Relaxed structures: GaAl2BP4

In GaAl2BP4, every P atom was replaced by As or Sb. Each began in the structure of GaAl2BP4, and the atoms and the lattice relaxed within its symmetry.

GaAl2BP4 (Amm2), relaxed in r2SCAN (our DFT code):
{"group": "Amm2", "cell": {"a": 3.696, "b": 7.413, "c": 10.614}, "sites": [["Al", "4d", 0, 0.2495, 0.7507], ["B", "2b", 0.5, 0, 0.9977], ["Ga", "2b", 0.5, 0, 0.4977], ["P", "2a", 0, 0, 0.1069], ["P", "2a", 0, 0, 0.624], ["P", "4e", 0.5, 0.2257, 0.8861]]}

GaAl2BP4 (Amm2), relaxed in PBEsol (VASP):
{"group": "Amm2", "cell": {"a": 3.677, "b": 7.389, "c": 10.599}, "sites": [["Al", "4d", 0, 0.2499, 0.2507], ["B", "2b", 0.5, 0, 0.9984], ["Ga", "2b", 0.5, 0, 0.497], ["P", "2a", 0, 0, 0.1056], ["P", "2a", 0, 0, 0.6238], ["P", "4e", 0.5, 0.2244, 0.8869]]}

GaAl2BP4 (Amm2), relaxed in WC (Quantum ESPRESSO):
{"group": "Amm2", "cell": {"a": 3.679, "b": 7.391, "c": 10.595}, "sites": [["Al", "4d", 0, 0.2499, 0.2507], ["B", "2b", 0.5, 0, 0.9984], ["Ga", "2b", 0.5, 0, 0.4969], ["P", "2a", 0, 0, 0.1058], ["P", "2a", 0, 0, 0.624], ["P", "4e", 0.5, 0.2242, 0.8868]]}

GaAl2BP4 (Amm2), relaxed in LDA (CP2K):
{"group": "Amm2", "cell": {"a": 3.654, "b": 7.34, "c": 10.511}, "sites": [["Al", "4d", 0, 0.2497, 0.7507], ["B", "2b", 0.5, 0, 0.9983], ["Ga", "2b", 0.5, 0, 0.497], ["P", "2a", 0, 0, 0.1062], ["P", "2a", 0, 0, 0.6242], ["P", "4e", 0.5, 0.2246, 0.8864]]}

GaAl2BAs4 (Amm2), relaxed in PBEsol (VASP):
{"group": "Amm2", "cell": {"a": 3.842, "b": 7.715, "c": 11.028}, "sites": [["Al", "4d", 0, 0.2499, 0.7506], ["As", "2a", 0, 0, 0.107], ["As", "2a", 0, 0, 0.6242], ["As", "4e", 0.5, 0.2262, 0.8858], ["B", "2b", 0.5, 0, 0.9985], ["Ga", "2b", 0.5, 0, 0.4974]]}

GaAl2BAs4 (Amm2), relaxed in WC (Quantum ESPRESSO):
{"group": "Amm2", "cell": {"a": 3.844, "b": 7.718, "c": 11.024}, "sites": [["Al", "4d", 0, 0.2499, 0.7506], ["As", "2a", 0, 0, 0.1071], ["As", "2a", 0, 0, 0.6244], ["As", "4e", 0.5, 0.2262, 0.8857], ["B", "2b", 0.5, 0, 0.9985], ["Ga", "2b", 0.5, 0, 0.4974]]}

GaAl2BAs4 (Amm2), relaxed in LDA (CP2K):
{"group": "Amm2", "cell": {"a": 3.813, "b": 7.652, "c": 10.919}, "sites": [["Al", "4d", 0, 0.2495, 0.7506], ["As", "2a", 0, 0, 0.1076], ["As", "2a", 0, 0, 0.6246], ["As", "4e", 0.5, 0.2264, 0.8853], ["B", "2b", 0.5, 0, 0.9985], ["Ga", "2b", 0.5, 0, 0.4974]]}

GaAl2BSb4 (Amm2), relaxed in PBEsol (VASP):
{"group": "Amm2", "cell": {"a": 4.168, "b": 8.382, "c": 11.964}, "sites": [["Al", "4d", 0, 0.2486, 0.2504], ["B", "2b", 0.5, 0, 0.999], ["Ga", "2b", 0.5, 0, 0.4976], ["Sb", "2a", 0, 0, 0.1068], ["Sb", "2a", 0, 0, 0.6243], ["Sb", "4e", 0.5, 0.2286, 0.8858]]}

GaAl2BSb4 (Amm2), relaxed in WC (Quantum ESPRESSO):
{"group": "Amm2", "cell": {"a": 4.161, "b": 8.367, "c": 11.933}, "sites": [["Al", "4d", 0, 0.2487, 0.2504], ["B", "2b", 0.5, 0, 0.9988], ["Ga", "2b", 0.5, 0, 0.4976], ["Sb", "2a", 0, 0, 0.1069], ["Sb", "2a", 0, 0, 0.6246], ["Sb", "4e", 0.5, 0.2284, 0.8856]]}

GaAl2BSb4 (Amm2), relaxed in LDA (CP2K):
{"group": "Amm2", "cell": {"a": 4.132, "b": 8.3, "c": 11.827}, "sites": [["Al", "4d", 0, 0.2493, 0.2505], ["B", "2b", 0.5, 0, 0.9988], ["Ga", "2b", 0.5, 0, 0.4978], ["Sb", "2a", 0, 0, 0.1078], ["Sb", "2a", 0, 0, 0.6245], ["Sb", "4e", 0.5, 0.2291, 0.8851]]}

GaAl2BAs4 (Amm2), held on the lattice of GaAl2BP4, relaxed in r2SCAN (our DFT code):
{"group": "Amm2", "cell": {"a": 3.696, "b": 7.413, "c": 10.614}, "sites": [["Al", "4d", 0, 0.2485, 0.2506], ["As", "2a", 0, 0, 0.1075], ["As", "2a", 0, 0, 0.6241], ["As", "4e", 0.5, 0.2256, 0.8855], ["B", "2b", 0.5, 0, 0.0006], ["Ga", "2b", 0.5, 0, 0.4955]]}

GaAl2BAs4 (Amm2), held on the lattice of GaAl2BP4, relaxed in PBEsol (VASP):
{"group": "Amm2", "cell": {"a": 3.677, "b": 7.389, "c": 10.599}, "sites": [["Al", "4d", 0, 0.2477, 0.2506], ["As", "2a", 0, 0, 0.1065], ["As", "2a", 0, 0, 0.6238], ["As", "4e", 0.5, 0.2239, 0.8862], ["B", "2b", 0.5, 0, 0.0018], ["Ga", "2b", 0.5, 0, 0.4943]]}

GaAl2BAs4 (Amm2), held on the lattice of GaAl2BP4, relaxed in WC (Quantum ESPRESSO):
{"group": "Amm2", "cell": {"a": 3.679, "b": 7.391, "c": 10.595}, "sites": [["Al", "4d", 0, 0.2475, 0.2506], ["As", "2a", 0, 0, 0.1066], ["As", "2a", 0, 0, 0.6242], ["As", "4e", 0.5, 0.224, 0.886], ["B", "2b", 0.5, 0, 0.0016], ["Ga", "2b", 0.5, 0, 0.4944]]}

GaAl2BAs4 (Amm2), held on the lattice of GaAl2BP4, relaxed in LDA (CP2K):
{"group": "Amm2", "cell": {"a": 3.654, "b": 7.34, "c": 10.511}, "sites": [["Al", "4d", 0, 0.2482, 0.2506], ["As", "2a", 0, 0, 0.1072], ["As", "2a", 0, 0, 0.6243], ["As", "4e", 0.5, 0.2239, 0.8856], ["B", "2b", 0.5, 0, 0.0016], ["Ga", "2b", 0.5, 0, 0.4944]]}
